Relaxed structures: Cs2AgBiCl6

Hydrostatic pressure was applied to Cs2AgBiCl6. The atoms and the lattice relaxed at each pressure.

Cs2AgBiCl6 (Fm-3m), relaxed in PBEsol (VASP):
{"group": "Fm-3m", "cell": {"a": 10.674}, "sites": [["Ag", "4b", 0, 0, 0.5], ["Bi", "4a", 0, 0, 0], ["Cl", "24e", 0, 0, 0.2526], ["Cs", "8c", 0.25, 0.25, 0.25]]}

Cs2AgBiCl6 (Fm-3m), relaxed in MS2 (VASP):
{"group": "Fm-3m", "cell": {"a": 10.807}, "sites": [["Ag", "4b", 0, 0, 0.5], ["Bi", "4a", 0, 0, 0], ["Cl", "24e", 0, 0, 0.2505], ["Cs", "8c", 0.25, 0.25, 0.25]]}

Cs2AgBiCl6 (Fm-3m), at 1 GPa, relaxed in PBEsol (VASP):
{"group": "Fm-3m", "cell": {"a": 10.567}, "sites": [["Ag", "4b", 0, 0, 0.5], ["Bi", "4a", 0, 0, 0], ["Cl", "24e", 0, 0, 0.2534], ["Cs", "8c", 0.25, 0.25, 0.25]]}

Cs2AgBiCl6 (Fm-3m), at 2 GPa, relaxed in PBEsol (VASP):
{"group": "Fm-3m", "cell": {"a": 10.476}, "sites": [["Ag", "4b", 0, 0, 0.5], ["Bi", "4a", 0, 0, 0], ["Cl", "24e", 0, 0, 0.254], ["Cs", "8c", 0.25, 0.25, 0.25]]}

Cs2AgBiCl6 (Fm-3m), at 4 GPa, relaxed in PBEsol (VASP):
{"group": "Fm-3m", "cell": {"a": 10.324}, "sites": [["Ag", "4b", 0, 0, 0.5], ["Bi", "4a", 0, 0, 0], ["Cl", "24e", 0, 0, 0.255], ["Cs", "8c", 0.25, 0.25, 0.25]]}

Cs2AgBiCl6 (Fm-3m), at 4 GPa, relaxed in MS2 (VASP):
{"group": "Fm-3m", "cell": {"a": 10.43}, "sites": [["Ag", "4b", 0, 0, 0.5], ["Bi", "4a", 0, 0, 0], ["Cl", "24e", 0, 0, 0.2536], ["Cs", "8c", 0.25, 0.25, 0.25]]}
